Relaxed structures: InGaAlN3

Biaxial strain was applied to InGaAlN3 in the (11-20) plane. Positive strain is tensile. Indices refer to the conventional cell of the ordered crystal (P3m1). The atoms and the rest of the lattice relaxed, so that the only stress is the imposed one.

InGaAlN3 (P3m1), relaxed in SCAN+rVV10 (VASP):
{"group": "P3m1", "cell": {"a": 3.255, "c": 8.055}, "sites": [["Al", "1a", 0, 0, 0.6772], ["Ga", "1b", "1/3", "2/3", 0.9895], ["In", "1c", "2/3", "1/3", 0.3382], ["N", "1a", 0, 0, 0.9097], ["N", "1b", "1/3", "2/3", 0.2271], ["N", "1c", "2/3", "1/3", 0.6083]]}

InGaAlN3 (P3m1), -1% biaxial strain in the (11-20) plane, relaxed in r2SCAN (VASP):
{"group": "Cm", "cell": {"a": 5.596, "b": 3.285, "c": 8.001, "beta": 90.0}, "sites": [["Al", "2a", 0.1656, 0.5, 0.677], ["Ga", "2a", 0.0013, 0, 0.9891], ["In", "2a", 0.3358, 0, 0.3375], ["N", "2a", 0.1664, 0.5, 0.9103], ["N", "2a", 0.3312, 0, 0.6087], ["N", "2a", 0.4997, 0.5, 0.2274]]}

InGaAlN3 (P3m1), -1% biaxial strain in the (11-20) plane, relaxed in PBEsol (VASP):
{"group": "Cm", "cell": {"a": 5.591, "b": 3.283, "c": 7.985, "beta": 90.0}, "sites": [["Al", "2a", 0.1658, 0.5, 0.6765], ["Ga", "2a", 0.0008, 0, 0.9891], ["In", "2a", 0.3362, 0, 0.3375], ["N", "2a", 0, 0, 0.2275], ["N", "2a", 0.166, 0.5, 0.9111], ["N", "2a", 0.3312, 0, 0.6083]]}

InGaAlN3 (P3m1), -1% biaxial strain in the (11-20) plane, relaxed in SCAN+rVV10 (VASP):
{"group": "Cm", "cell": {"a": 5.58, "b": 3.277, "c": 7.975, "beta": 90.0}, "sites": [["Al", "2a", 0.1659, 0.5, 0.6767], ["Ga", "2a", 0.0006, 0, 0.989], ["In", "2a", 0.3362, 0, 0.3379], ["N", "2a", 0, 0, 0.2275], ["N", "2a", 0.1659, 0.5, 0.9102], ["N", "2a", 0.3314, 0, 0.6088]]}

InGaAlN3 (P3m1), -2% biaxial strain in the (11-20) plane, relaxed in r2SCAN (VASP):
{"group": "Cm", "cell": {"a": 5.539, "b": 3.309, "c": 7.92, "beta": 90.0}, "sites": [["Al", "2a", 0.1646, 0.5, 0.6765], ["Ga", "2a", 0.002, 0, 0.9885], ["In", "2a", 0.3392, 0, 0.3372], ["N", "2a", 0.1655, 0.5, 0.9108], ["N", "2a", 0.3287, 0, 0.6092], ["N", "2a", 0.5, 0.5, 0.2279]]}

InGaAlN3 (P3m1), -2% biaxial strain in the (11-20) plane, relaxed in PBEsol (VASP):
{"group": "Cm", "cell": {"a": 5.534, "b": 3.307, "c": 7.904, "beta": 90.0}, "sites": [["Al", "2a", 0.1647, 0.5, 0.676], ["Ga", "2a", 0.0019, 0, 0.9884], ["In", "2a", 0.3395, 0, 0.3372], ["N", "2a", 0.0001, 0, 0.2279], ["N", "2a", 0.1653, 0.5, 0.9117], ["N", "2a", 0.3285, 0, 0.6089]]}

InGaAlN3 (P3m1), -2% biaxial strain in the (11-20) plane, relaxed in SCAN+rVV10 (VASP):
{"group": "Cm", "cell": {"a": 5.524, "b": 3.3, "c": 7.895, "beta": 90.0}, "sites": [["Al", "2a", 0.166, 0.5, 0.6762], ["Ga", "2a", 0.0036, 0, 0.9883], ["In", "2a", 0.3361, 0, 0.3376], ["N", "2a", 0.1668, 0.5, 0.9107], ["N", "2a", 0.33, 0, 0.6094], ["N", "2a", 0.4975, 0.5, 0.2278]]}

InGaAlN3 (P3m1), -3% biaxial strain in the (11-20) plane, relaxed in r2SCAN (VASP):
{"group": "Cm", "cell": {"a": 5.483, "b": 3.335, "c": 7.839, "beta": 90.0}, "sites": [["Al", "2a", 0.1633, 0.5, 0.676], ["Ga", "2a", 0.0031, 0, 0.9878], ["In", "2a", 0.343, 0, 0.3367], ["N", "2a", 0.0003, 0, 0.2284], ["N", "2a", 0.1646, 0.5, 0.9114], ["N", "2a", 0.3256, 0, 0.6097]]}

InGaAlN3 (P3m1), -3% biaxial strain in the (11-20) plane, relaxed in PBEsol (VASP):
{"group": "Cm", "cell": {"a": 5.478, "b": 3.334, "c": 7.824, "beta": 90.0}, "sites": [["Al", "2a", 0.1633, 0.5, 0.6754], ["Ga", "2a", 0.0032, 0, 0.9877], ["In", "2a", 0.3434, 0, 0.3367], ["N", "2a", 0.0005, 0, 0.2284], ["N", "2a", 0.1645, 0.5, 0.9123], ["N", "2a", 0.3251, 0, 0.6095]]}

InGaAlN3 (P3m1), -3% biaxial strain in the (11-20) plane, relaxed in SCAN+rVV10 (VASP):
{"group": "Cm", "cell": {"a": 5.468, "b": 3.328, "c": 7.814, "beta": 90.0}, "sites": [["Al", "2a", 0.163, 0.5, 0.6758], ["Ga", "2a", 0.0036, 0, 0.9877], ["In", "2a", 0.3431, 0, 0.3368], ["N", "2a", 0.0002, 0, 0.2284], ["N", "2a", 0.1648, 0.5, 0.9115], ["N", "2a", 0.3252, 0, 0.6098]]}

InGaAlN3 (P3m1), -3% biaxial strain in the (11-20) plane, other dimensions held, relaxed in r2SCAN (VASP):
{"group": "Cm", "cell": {"a": 5.483, "b": 3.263, "c": 7.839, "beta": 90.0}, "sites": [["Al", "2a", 0.1646, 0.5, 0.6763], ["Ga", "2a", 0.0018, 0, 0.9879], ["In", "2a", 0.3394, 0, 0.3381], ["N", "2a", 0.0005, 0, 0.2273], ["N", "2a", 0.1652, 0.5, 0.9108], ["N", "2a", 0.3285, 0, 0.6097]]}

InGaAlN3 (P3m1), -3% biaxial strain in the (11-20) plane, other dimensions held, relaxed in PBEsol (VASP):
{"group": "Cm", "cell": {"a": 5.478, "b": 3.261, "c": 7.824, "beta": 90.0}, "sites": [["Al", "2a", 0.1645, 0.5, 0.6758], ["Ga", "2a", 0.002, 0, 0.9878], ["In", "2a", 0.3395, 0, 0.3381], ["N", "2a", 0.0006, 0, 0.2273], ["N", "2a", 0.1653, 0.5, 0.9116], ["N", "2a", 0.3281, 0, 0.6094]]}

InGaAlN3 (P3m1), -3% biaxial strain in the (11-20) plane, other dimensions held, relaxed in SCAN+rVV10 (VASP):
{"group": "Cm", "cell": {"a": 5.468, "b": 3.254, "c": 7.814, "beta": 90.0}, "sites": [["Al", "2a", 0.1644, 0.5, 0.6761], ["Ga", "2a", 0.0024, 0, 0.988], ["In", "2a", 0.3391, 0, 0.3382], ["N", "2a", 0.0002, 0, 0.2273], ["N", "2a", 0.1655, 0.5, 0.9108], ["N", "2a", 0.3283, 0, 0.6097]]}
